Relaxed structures: BiInSe3

In a sheet of BiInSe3, every Se atom was replaced by S or Te. Each began in the structure of BiInSe3, and the atoms and the in-plane lattice relaxed within its symmetry.

A sheet of BiInS3, relaxed in PBEsol:
5
Lattice="-1.9444 3.3678 0 -1.9444 -3.3678 0 0 0 19.3191" pbc="T T F"
S -1.944 1.123 6.536
In -1.944 -1.123 7.715
S 0 0 9.419
Bi -1.944 1.123 11.311
S -1.944 -1.123 12.802

A sheet of BiInTe3, unstable to distortion according to a learned potential, relaxed in PBEsol:
5
Lattice="-2.1411 3.7085 0 -2.1411 -3.7085 0 0 0 20.1769" pbc="T T F"
Te -2.141 1.236 6.476
In -2.141 -1.236 7.936
Te 0 0 9.857
Bi -2.141 1.236 11.92
Te -2.141 -1.236 13.669

A sheet of BiInS3, held on the lattice of BiInSe3, relaxed in PBEsol:
5
Lattice="-2.0152 3.4904 0 -2.0152 -3.4904 0 0 0 19.6765" pbc="T T F"
S -2.015 1.163 6.842
In -2.015 -1.163 7.943
S 0 0 9.61
Bi -2.015 1.163 11.431
S -2.015 -1.163 12.838
